Relaxed structures: ZrPdAuTl

In ZrPdAuTl, every Au atom was replaced by Cu, Ag or Pt. Each began in the structure of ZrPdAuTl, and the atoms and the lattice relaxed within its symmetry.

ZrPdAuTl (F-43m), unstable to distortion according to a learned potential, relaxed in OFR2 (VASP):
{"group": "F-43m", "cell": {"a": 6.685}, "sites": [["Au", "4c", 0.25, 0.25, 0.25], ["Pd", "4d", 0.25, 0.25, 0.75], ["Tl", "4b", 0, 0, 0.5], ["Zr", "4a", 0, 0, 0]]}

ZrPdCuTl (F-43m), unstable to distortion according to a learned potential, relaxed in PBEsol (Quantum ESPRESSO):
{"group": "F-43m", "cell": {"a": 6.487}, "sites": [["Cu", "4d", 0.25, 0.25, 0.75], ["Pd", "4c", 0.25, 0.25, 0.25], ["Tl", "4b", 0, 0, 0.5], ["Zr", "4a", 0, 0, 0]]}

ZrPdCuTl (F-43m), unstable to distortion according to a learned potential, relaxed in OFR2 (VASP):
{"group": "F-43m", "cell": {"a": 6.5}, "sites": [["Cu", "4c", 0.25, 0.25, 0.25], ["Pd", "4d", 0.25, 0.25, 0.75], ["Tl", "4b", 0, 0, 0.5], ["Zr", "4a", 0, 0, 0]]}

ZrPdAgTl (F-43m), unstable to distortion according to a learned potential, relaxed in PBEsol (Quantum ESPRESSO):
{"group": "F-43m", "cell": {"a": 6.652}, "sites": [["Ag", "4c", 0.25, 0.25, 0.25], ["Pd", "4d", 0.25, 0.25, 0.75], ["Tl", "4b", 0, 0, 0.5], ["Zr", "4a", 0, 0, 0]]}

ZrPdAgTl (F-43m), unstable to distortion according to a learned potential, relaxed in OFR2 (VASP):
{"group": "F-43m", "cell": {"a": 6.663}, "sites": [["Ag", "4c", 0.25, 0.25, 0.25], ["Pd", "4d", 0.25, 0.25, 0.75], ["Tl", "4b", 0, 0, 0.5], ["Zr", "4a", 0, 0, 0]]}

ZrPdPtTl (F-43m), unstable to distortion according to a learned potential, relaxed in PBEsol (Quantum ESPRESSO):
{"group": "F-43m", "cell": {"a": 6.592}, "sites": [["Pd", "4d", 0.25, 0.25, 0.75], ["Pt", "4c", 0.25, 0.25, 0.25], ["Tl", "4b", 0, 0, 0.5], ["Zr", "4a", 0, 0, 0]]}

ZrPdPtTl (F-43m), unstable to distortion according to a learned potential, relaxed in OFR2 (VASP):
{"group": "F-43m", "cell": {"a": 6.606}, "sites": [["Pd", "4d", 0.25, 0.25, 0.75], ["Pt", "4c", 0.25, 0.25, 0.25], ["Tl", "4b", 0, 0, 0.5], ["Zr", "4a", 0, 0, 0]]}

ZrPdCuTl (F-43m), held on the lattice of ZrPdAuTl, relaxed in r2SCAN (VASP):
{"group": "F-43m", "cell": {"a": 6.731}, "sites": [["Cu", "4d", 0.25, 0.25, 0.75], ["Pd", "4c", 0.25, 0.25, 0.25], ["Tl", "4b", 0, 0, 0.5], ["Zr", "4a", 0, 0, 0]]}

ZrPdCuTl (F-43m), held on the lattice of ZrPdAuTl, relaxed in PBEsol (Quantum ESPRESSO):
{"group": "F-43m", "cell": {"a": 6.67}, "sites": [["Cu", "4c", 0.25, 0.25, 0.25], ["Pd", "4d", 0.25, 0.25, 0.75], ["Tl", "4b", 0, 0, 0.5], ["Zr", "4a", 0, 0, 0]]}

ZrPdCuTl (F-43m), held on the lattice of ZrPdAuTl, relaxed in OFR2 (VASP):
{"group": "F-43m", "cell": {"a": 6.684}, "sites": [["Cu", "4c", 0.25, 0.25, 0.25], ["Pd", "4d", 0.25, 0.25, 0.75], ["Tl", "4b", 0, 0, 0.5], ["Zr", "4a", 0, 0, 0]]}
